Relaxed structures: Sc2O3

A uniaxial stress strained Sc2O3 along [1-100]. Positive strain is tensile. The atoms and the rest of the lattice relaxed, so that the only stress is the imposed one.

Sc2O3 (R-3c), -1% uniaxial strain along [1-100], relaxed in PBEsol:
{"group": "C2/c", "cell": {"a": 9.109, "b": 5.333, "c": 5.619, "beta": 122.81}, "sites": [["O", "4e", 0, 0.4525, 0.25], ["O", "8f", 0.1496, 0.1, 0.7498], ["Sc", "8f", 0.1053, 0.2494, 0.0678]]}

Sc2O3 (R-3c), -2% uniaxial strain along [1-100], relaxed in PBEsol:
{"group": "C2/c", "cell": {"a": 9.017, "b": 5.353, "c": 5.619, "beta": 122.54}, "sites": [["O", "4e", 0, 0.4536, 0.25], ["O", "8f", 0.1499, 0.0992, 0.7496], ["Sc", "8f", 0.1044, 0.2489, 0.0672]]}

Sc2O3 (R-3c), -3% uniaxial strain along [1-100], relaxed in PBEsol:
{"group": "C2/c", "cell": {"a": 8.925, "b": 5.372, "c": 5.621, "beta": 122.26}, "sites": [["O", "4e", 0, 0.4547, 0.25], ["O", "8f", 0.1503, 0.0984, 0.7495], ["Sc", "8f", 0.1034, 0.2484, 0.0665]]}

Sc2O3 (R-3c), -3% uniaxial strain along [1-100], other dimensions held, relaxed in PBEsol:
{"group": "C2/c", "cell": {"a": 8.925, "b": 5.312, "c": 5.57, "beta": 122.29}, "sites": [["O", "4e", 0, 0.4545, 0.25], ["O", "8f", 0.15, 0.0991, 0.7494], ["Sc", "8f", 0.1044, 0.2487, 0.0675]]}
